Relaxed structures: PtCu2Al

In PtCu2Al, every Pt atom was replaced by Ru, Rh or Ir. Each began in the structure of PtCu2Al, and the atoms and the lattice relaxed within its symmetry.

PtCu2Al (P2/m), relaxed in r2SCAN (our DFT code):
{"group": "P2/m", "cell": {"a": 4.355, "b": 2.785, "c": 4.541, "beta": 107.19}, "sites": [["Al", "1a", 0, 0, 0], ["Cu", "1f", 0, 0.5, 0.5], ["Cu", "1g", 0.5, 0, 0.5], ["Pt", "1e", 0.5, 0.5, 0]]}

PtCu2Al (P2/m), relaxed in LDA (VASP):
{"group": "P2/m", "cell": {"a": 4.318, "b": 2.76, "c": 4.484, "beta": 107.5}, "sites": [["Al", "1a", 0, 0, 0], ["Cu", "1f", 0, 0.5, 0.5], ["Cu", "1g", 0.5, 0, 0.5], ["Pt", "1e", 0.5, 0.5, 0]]}

PtCu2Al (P2/m), relaxed in r2SCAN+SOC (our DFT code):
{"group": "P2/m", "cell": {"a": 4.357, "b": 2.783, "c": 4.539, "beta": 107.32}, "sites": [["Al", "1a", 0, 0, 0], ["Cu", "1f", 0, 0.5, 0.5], ["Cu", "1g", 0.5, 0, 0.5], ["Pt", "1e", 0.5, 0.5, 0]]}

RuCu2Al (Pmmm), relaxed in PBEsol (our DFT code):
{"group": "Pmmm", "cell": {"a": 3.161, "b": 3.879, "c": 4.052}, "sites": [["Al", "1a", 0, 0, 0], ["Cu", "1d", 0.5, 0, 0.5], ["Cu", "1g", 0, 0.5, 0.5], ["Ru", "1f", 0.5, 0.5, 0]]}

RuCu2Al (Pmmm), relaxed in LDA (VASP):
{"group": "Pmmm", "cell": {"a": 3.141, "b": 3.846, "c": 4.017}, "sites": [["Al", "1a", 0, 0, 0], ["Cu", "1d", 0.5, 0, 0.5], ["Cu", "1g", 0, 0.5, 0.5], ["Ru", "1f", 0.5, 0.5, 0]]}

RuCu2Al (Pmmm), relaxed in r2SCAN+SOC (our DFT code):
{"group": "Pmmm", "cell": {"a": 3.153, "b": 3.895, "c": 4.08}, "sites": [["Al", "1a", 0, 0, 0], ["Cu", "1d", 0.5, 0, 0.5], ["Cu", "1g", 0, 0.5, 0.5], ["Ru", "1f", 0.5, 0.5, 0]]}

RhCu2Al (P4/mmm), relaxed in LDA (VASP):
{"group": "P4/mmm", "cell": {"a": 3.542, "c": 3.86}, "sites": [["Al", "1a", 0, 0, 0], ["Cu", "2e", 0, 0.5, 0.5], ["Rh", "1c", 0.5, 0.5, 0]]}

RhCu2Al (P4/mmm), relaxed in r2SCAN+SOC (our DFT code):
{"group": "P4/mmm", "cell": {"a": 3.573, "c": 3.923}, "sites": [["Al", "1a", 0, 0, 0], ["Cu", "2e", 0, 0.5, 0.5], ["Rh", "1c", 0.5, 0.5, 0]]}

IrCu2Al (P2/m), relaxed in PBEsol (our DFT code):
{"group": "P2/m", "cell": {"a": 4.191, "b": 2.856, "c": 4.344, "beta": 102.51}, "sites": [["Al", "1a", 0, 0, 0], ["Cu", "1f", 0, 0.5, 0.5], ["Cu", "1g", 0.5, 0, 0.5], ["Ir", "1e", 0.5, 0.5, 0]]}

IrCu2Al (P2/m), relaxed in LDA (VASP):
{"group": "P2/m", "cell": {"a": 4.155, "b": 2.848, "c": 4.304, "beta": 102.28}, "sites": [["Al", "1a", 0, 0, 0], ["Cu", "1f", 0, 0.5, 0.5], ["Cu", "1g", 0.5, 0, 0.5], ["Ir", "1e", 0.5, 0.5, 0]]}

IrCu2Al (P2/m), relaxed in r2SCAN+SOC (our DFT code):
{"group": "P2/m", "cell": {"a": 4.185, "b": 2.871, "c": 4.347, "beta": 101.66}, "sites": [["Al", "1a", 0, 0, 0], ["Cu", "1f", 0, 0.5, 0.5], ["Cu", "1g", 0.5, 0, 0.5], ["Ir", "1e", 0.5, 0.5, 0]]}
